Al4NPSb2 (R3m)

This crystal was modelled from Ga4NPSb2 (R3m; itself made from GaP by substitution) by replacing Ga by Al.

PBEsol: plane-wave DFT (VASP), gave the structure
PET-OMat-S: machine-learned potential, relaxed for itself

Computing times, on virtual CPUs of a shared server
Method | k-points | One run
PBEsol (VASP) | 11×11×11 | 3.8 min on 2 CPUs
PET-OMat-S | n/a | under 1 s on 1 CPU
One run is the wall time to compute the 8-atom cell from scratch, at fixed geometry with those k-points, plus any analysis of its bands, orbitals and charges, which differs between methods.

A machine-learned potential finds that this structure, once disturbed, distorts and gains at least 148 meV per atom. The density of states is a broadened average over interpolated bands, and can be 20% or more from the value at the Fermi level itself. The formation energy's elemental references include orthorhombic P.

The crystal is trigonal (R3m). Its primitive cell in JSON:
{"lattice_angstrom": [[1.9486, 3.375, 0.0], [-1.9486, 3.375, 0.0], [0.0, -2.25, 13.175]], "species": ["N", "P", "Al", "Al", "Al", "Al", "Sb", "Sb"], "fractional": [[0.4337, 0.4337, 0.3011], [0.6969, 0.6969, 0.0907], [0.0114, 0.0114, 0.0343], [0.2463, 0.2463, 0.739], [0.4808, 0.4808, 0.4423], [0.757, 0.757, 0.2711], [0.9439, 0.9439, 0.8316], [0.18, 0.18, 0.5399]]}

At 0 K, PET-OMat-S finds it unstable against strain.

Formation energy (eV/atom): PBEsol gives −0.142, PET-OMat-S gives −0.168
Volume per atom (Å³): PBEsol gives 21.66, PET-OMat-S gives 22.10
Density of states at E_F (states/eV per atom): PBEsol gives 0.23

It has no band gap in PBEsol.